Relaxed structures: Mg4CdTe5

One point defect at a time was put into Mg4CdTe5: Te vacancy (site 1 of 5); Te vacancy (site 2 of 5); Te vacancy (site 3 of 5). The perfect cell has 30 atoms. Its lattice was held, and the atoms relaxed.

Mg4CdTe5 (R3m), relaxed in HSE06 (VASP):
{"group": "R3m", "cell": {"a": 4.584, "c": 56.056}, "sites": [["Cd", "3a", 0, 0, 0.9997], ["Mg", "3a", 0, 0, 0.1998], ["Mg", "3a", 0, 0, 0.4007], ["Mg", "3a", 0, 0, 0.5995], ["Mg", "3a", 0, 0, 0.8002], ["Te", "3a", 0, 0, 0.15], ["Te", "3a", 0, 0, 0.3508], ["Te", "3a", 0, 0, 0.5496], ["Te", "3a", 0, 0, 0.7503], ["Te", "3a", 0, 0, 0.949]]}

A neutral Te vacancy (site 1 of 5) in Mg4CdTe5 (R3m), 30-atom cell, relaxed in HSE06 (VASP):
29
Lattice="0 7.9401 0 -6.8763 3.97 0 -2.2921 1.3233 18.6855" pbc="T T T"
Cd -6.751 3.903 0.186
Cd -4.464 7.866 0.186
Te -4.279 2.682 0.805
Te -2.17 6.334 0.805
Te -6.897 6.629 0.895
Mg -4.463 2.641 3.628
Mg -2.227 6.515 3.628
Mg -6.853 6.603 3.696
Te -2.239 9.181 4.644
Te -6.778 9.258 4.644
Te -4.547 5.272 4.661
Mg -4.602 5.304 7.479
Mg -2.297 9.244 7.458
Mg -6.862 9.277 7.458
Te -2.299 3.974 8.414
Te -4.588 7.956 8.492
Te -6.892 11.906 8.492
Mg -2.394 4.029 11.216
Mg -4.611 8.034 11.315
Mg -6.971 11.886 11.315
Te -6.94 6.653 12.145
Te -4.639 2.75 12.348
Te -2.409 6.612 12.348
Mg -7.319 6.872 14.85
Mg -4.589 2.904 15.214
Mg -2.518 6.492 15.214
Te -2.39 9.242 15.942
Te -6.907 9.359 15.942
Cd -4.34 5.152 17.656

A neutral Te vacancy (site 1 of 5) in Mg4CdTe5 (R3m), 30-atom cell, relaxed in PBEsol (VASP):
29
Lattice="0 7.9077 0 -6.8483 3.9539 0 -2.2828 1.318 18.595" pbc="T T T"
Cd -6.831 3.944 0.141
Cd -4.548 7.898 0.141
Te -4.359 2.735 0.763
Te -0.16 2.728 0.784
Te -2.266 6.362 0.763
Mg -4.497 2.669 3.589
Mg -2.277 6.514 3.589
Mg -6.889 6.613 3.605
Te -4.593 5.287 4.619
Te -6.798 9.246 4.594
Te -2.275 9.172 4.594
Mg -4.574 5.276 7.448
Mg -6.837 9.231 7.415
Mg -2.282 9.213 7.415
Te -2.273 3.948 8.413
Te -4.564 7.92 8.449
Te -6.858 11.854 8.449
Mg -2.281 3.953 11.238
Mg -4.563 7.948 11.271
Mg -6.882 11.839 11.271
Te -6.821 6.574 12.239
Te -4.57 2.698 12.287
Te -2.339 6.562 12.287
Mg -6.809 6.567 15.048
Mg -4.561 2.836 15.124
Mg -2.454 6.486 15.124
Te -6.849 9.25 15.858
Te -2.304 9.215 15.858
Cd -4.524 5.248 17.536

A neutral Te vacancy (site 1 of 5) in Mg4CdTe5 (R3m), 30-atom cell, relaxed in r2SCAN (VASP):
29
Lattice="0 7.941 0 -6.8771 3.9705 0 -2.2924 1.3235 18.6885" pbc="T T T"
Cd -6.759 3.908 0.202
Cd -4.471 7.87 0.202
Te -4.275 2.692 0.798
Te -2.176 6.327 0.798
Te -6.917 6.641 0.889
Mg -4.466 2.644 3.622
Mg -2.23 6.516 3.622
Mg -6.857 6.606 3.691
Te -2.241 9.182 4.641
Te -6.78 9.262 4.641
Te -4.551 5.274 4.659
Mg -4.602 5.304 7.479
Mg -2.296 9.245 7.457
Mg -6.862 9.278 7.457
Te -2.297 3.973 8.417
Te -4.587 7.957 8.495
Te -6.892 11.906 8.495
Mg -2.39 4.027 11.223
Mg -4.609 8.034 11.32
Mg -6.97 11.886 11.32
Te -6.935 6.651 12.154
Te -4.637 2.75 12.356
Te -2.408 6.612 12.356
Mg -7.301 6.862 14.865
Mg -4.596 2.892 15.226
Mg -2.51 6.504 15.226
Te -2.384 9.248 15.954
Te -6.909 9.352 15.954
Cd -4.343 5.154 17.598

A neutral Te vacancy (site 2 of 5) in Mg4CdTe5 (R3m), 30-atom cell, relaxed in HSE06 (VASP):
29
Lattice="0 7.9401 0 -6.8763 3.97 0 -2.2921 1.3233 18.6855" pbc="T T T"
Te -4.561 2.659 0.94
Te -6.875 6.59 0.94
Te -2.313 6.629 0.955
Mg -4.581 2.649 3.763
Mg -6.876 6.613 3.763
Mg -2.295 6.619 3.785
Te -2.292 1.332 4.741
Te -4.592 5.289 4.741
Te -6.869 9.259 4.729
Mg -2.293 1.341 7.567
Mg -4.6 5.285 7.567
Mg -6.864 9.256 7.558
Te -2.292 4.011 8.537
Te -4.553 7.922 8.536
Te -6.911 11.89 8.537
Mg -2.291 4.214 11.365
Mg -4.382 7.823 11.363
Mg -7.087 11.787 11.365
Te -4.584 2.649 12.113
Te -6.878 6.615 12.113
Mg -2.289 6.615 14.448
Mg -4.583 2.647 14.911
Mg -6.876 6.615 14.911
Te -4.515 5.333 15.718
Te -2.292 9.183 15.718
Te -6.942 9.301 15.719
Cd -4.548 5.316 18.585
Cd -2.294 9.221 18.585
Cd -6.907 9.281 18.585

A neutral Te vacancy (site 2 of 5) in Mg4CdTe5 (R3m), 30-atom cell, relaxed in PBEsol (VASP):
29
Lattice="0 7.9077 0 -6.8483 3.9539 0 -2.2828 1.318 18.595" pbc="T T T"
Te -4.533 2.651 0.904
Te -6.845 6.554 0.904
Te -2.305 6.603 0.925
Mg -4.562 2.639 3.724
Mg -6.849 6.585 3.724
Mg -2.289 6.593 3.754
Te -2.284 1.33 4.716
Te -4.576 5.267 4.716
Te -6.841 9.221 4.698
Mg -2.283 1.341 7.539
Mg -4.585 5.26 7.539
Mg -6.834 9.217 7.523
Te -2.282 4 8.518
Te -4.532 7.889 8.511
Te -6.887 11.838 8.518
Mg -2.28 4.242 11.342
Mg -4.347 7.781 11.333
Mg -7.096 11.715 11.342
Te -4.565 2.643 12.056
Te -6.855 6.586 12.056
Mg -2.276 6.586 14.348
Mg -4.563 2.635 14.852
Mg -6.846 6.588 14.852
Te -4.481 5.319 15.647
Te -2.281 9.129 15.647
Te -6.924 9.269 15.651
Cd -4.519 5.298 18.485
Cd -6.881 9.245 18.49
Cd -2.283 9.172 18.485

A neutral Te vacancy (site 2 of 5) in Mg4CdTe5 (R3m), 30-atom cell, relaxed in r2SCAN (VASP):
29
Lattice="0 7.941 0 -6.8771 3.9705 0 -2.2924 1.3235 18.6885" pbc="T T T"
Te -4.557 2.661 0.94
Te -6.875 6.587 0.94
Te -2.314 6.63 0.955
Mg -4.582 2.65 3.763
Mg -6.878 6.613 3.763
Mg -2.297 6.62 3.784
Te -2.293 1.333 4.742
Te -4.593 5.29 4.742
Te -6.871 9.261 4.728
Mg -2.293 1.342 7.569
Mg -4.602 5.285 7.569
Mg -6.864 9.257 7.557
Te -2.292 4.012 8.539
Te -4.553 7.923 8.538
Te -6.913 11.89 8.539
Mg -2.291 4.218 11.369
Mg -4.382 7.824 11.367
Mg -7.09 11.786 11.369
Te -4.584 2.65 12.119
Te -6.879 6.616 12.119
Mg -2.29 6.616 14.445
Mg -4.584 2.647 14.92
Mg -6.877 6.617 14.92
Te -4.513 5.336 15.719
Te -2.292 9.181 15.719
Te -6.946 9.304 15.721
Cd -4.544 5.318 18.584
Cd -2.293 9.217 18.584
Cd -6.909 9.283 18.587

A neutral Te vacancy (site 3 of 5) in Mg4CdTe5 (R3m), 30-atom cell, relaxed in HSE06 (VASP):
29
Lattice="0 7.9401 0 -6.8763 3.97 0 -2.2921 1.3233 18.6855" pbc="T T T"
Cd -2.296 3.972 -0.001
Te -6.868 6.612 1.013
Te -2.291 6.626 1.032
Te -4.592 10.582 1.032
Mg -6.873 6.615 3.838
Mg -2.291 6.641 3.856
Mg -4.605 10.574 3.856
Te -2.295 1.368 4.827
Te -4.56 5.279 4.803
Te -6.916 9.243 4.827
Mg -4.439 5.209 7.62
Mg -2.284 1.597 7.659
Mg -7.109 9.12 7.659
Te -4.583 7.956 8.396
Te -6.889 11.901 8.396
Mg -2.271 3.958 10.724
Mg -6.866 3.963 11.193
Mg -4.573 7.934 11.193
Te -4.501 2.683 12.01
Te -2.282 6.527 12.01
Te -6.93 6.648 12.018
Mg -4.546 2.665 14.841
Mg -6.897 6.628 14.847
Mg -2.289 6.575 14.841
Te -4.598 5.301 15.813
Te -2.287 9.235 15.794
Te -6.849 9.273 15.794
Cd -6.87 9.267 18.657
Cd -2.292 9.257 18.657

A neutral Te vacancy (site 3 of 5) in Mg4CdTe5 (R3m), 30-atom cell, relaxed in PBEsol (VASP):
29
Lattice="0 7.9077 0 -6.8483 3.9539 0 -2.2828 1.318 18.595" pbc="T T T"
Cd -2.288 3.957 0.004
Te -6.84 6.585 0.989
Te -2.282 6.601 1.009
Te -4.575 10.538 1.009
Mg -6.837 6.583 3.812
Mg -2.281 6.615 3.831
Mg -4.587 10.53 3.831
Te -2.282 1.365 4.809
Te -4.534 5.254 4.793
Te -6.889 9.201 4.809
Mg -2.278 1.613 7.635
Mg -4.36 5.153 7.613
Mg -7.102 9.074 7.635
Te -4.564 7.918 8.343
Te -6.857 11.856 8.343
Mg -2.274 3.949 10.632
Mg -6.844 3.951 11.137
Mg -4.561 7.905 11.137
Te -4.476 2.683 11.949
Te -2.279 6.489 11.949
Te -6.925 6.634 11.953
Mg -4.524 2.659 14.776
Mg -2.282 6.542 14.776
Mg -6.874 6.605 14.779
Te -6.818 9.238 15.732
Te -2.278 9.193 15.732
Te -4.585 5.283 15.757
Cd -6.842 9.229 18.566
Cd -2.283 9.219 18.566

A neutral Te vacancy (site 3 of 5) in Mg4CdTe5 (R3m), 30-atom cell, relaxed in r2SCAN (VASP):
29
Lattice="0 7.941 0 -6.8771 3.9705 0 -2.2924 1.3235 18.6885" pbc="T T T"
Cd -2.298 3.974 -0.002
Te -6.869 6.613 1.012
Te -2.292 6.629 1.032
Te -4.594 10.582 1.032
Mg -6.871 6.614 3.838
Mg -2.29 6.643 3.857
Mg -4.606 10.574 3.857
Te -2.293 1.369 4.828
Te -4.558 5.278 4.804
Te -6.917 9.242 4.828
Mg -4.427 5.203 7.625
Mg -2.285 1.6 7.664
Mg -7.113 9.12 7.664
Te -4.583 7.955 8.397
Te -6.888 11.903 8.397
Mg -2.275 3.961 10.728
Mg -6.868 3.965 11.194
Mg -4.575 7.936 11.194
Te -4.503 2.684 12.014
Te -2.284 6.529 12.014
Te -6.935 6.651 12.019
Mg -4.547 2.666 14.845
Mg -6.897 6.629 14.85
Mg -2.29 6.575 14.845
Te -4.599 5.302 15.816
Te -2.287 9.236 15.794
Te -6.85 9.274 15.794
Cd -6.871 9.268 18.654
Cd -2.292 9.258 18.654
